Crystal record: Sr4SbAs (P4/mmm)

The starting structure is a calculated one from the Alexandria database (agm003756801).

r2SCAN: meta-GGA DFT (our DFT code), gave the structure
HSE06: hybrid DFT (our DFT code), relaxed for itself

Computing times, on virtual CPUs of a shared AMD EPYC server
Method | k-points | One run
r2SCAN (our DFT code) | 7×7×5 | 38 s on 1 CPU
r2SCAN+SOC (our DFT code) | 7×7×5 | 88 s on 2 CPUs
HSE06 (our DFT code) | 6×6×4 | 83 s on 4 CPUs
HSE12 (our DFT code) | 6×6×4 | 81 s on 4 CPUs
One run is the wall time to compute the 6-atom cell from scratch, at fixed geometry with those k-points, plus any analysis of its bands, orbitals and charges, which differs between methods.

The plasma energy is the unscreened one, from the bands' slopes on the Fermi surface, which was sampled on a fine grid of its own, and not on the k-mesh. It is not the plasmon's energy, which is shifted by transitions between bands. Among metals that have been measured, Drude fits to optical data mostly come within 10% of such values for simple and noble metals. They are up to about 40% lower for transition metals and their compounds, and lower still for strongly correlated ones. The mean over directions is a root mean square. The resistivity is only the part that phonons cause in a perfect, ordered crystal, by the Boltzmann equation with harmonic phonons and no thermal expansion. In tests, half of 74 compounds measured 1.1 to 2 times r2SCAN's value, or 1.2 to 2.1 times PBEsol's, in part from their defects. A quarter measured more, carbides often several times as much, and a few about a third less than was computed. The mean over directions is the inverse of the mean conductivity, and is near a polycrystal's value. HSE06 tends to make a metal's bands too wide and its moments too large, so a GGA is often nearer to measurement.

The crystal is tetragonal (P4/mmm). Its primitive cell in extended XYZ format, in Å:
6
Lattice="5.3828 0 0 0 5.3828 0 0 0 7.6553" pbc="T T T"
As 2.691 2.691 3.828
Sr 0 2.691 2.012
Sr 0 2.691 5.643
Sr 2.691 0 2.012
Sr 2.691 0 5.643
Sb 0 0 0

Method | Formation energy (eV/atom) | Volume per atom (Å³) | Resistivity from phonons at 300 K (mean over directions), in μΩ cm | Drude plasma energy (mean over directions), in eV
r2SCAN | −1.027 | 36.97 | 32.4 | 3.00
HSE06 | −0.938 | 37.04 | n/a | n/a

It has no band gap in r2SCAN, and the states at the Fermi level are mainly Sr d. It has none in HSE06 or HSE12 either. OFR2 in the program VASP has no result, as it failed a test of convergence.

At 0 K, r2SCAN finds no imaginary vibration in a supercell of 48 atoms.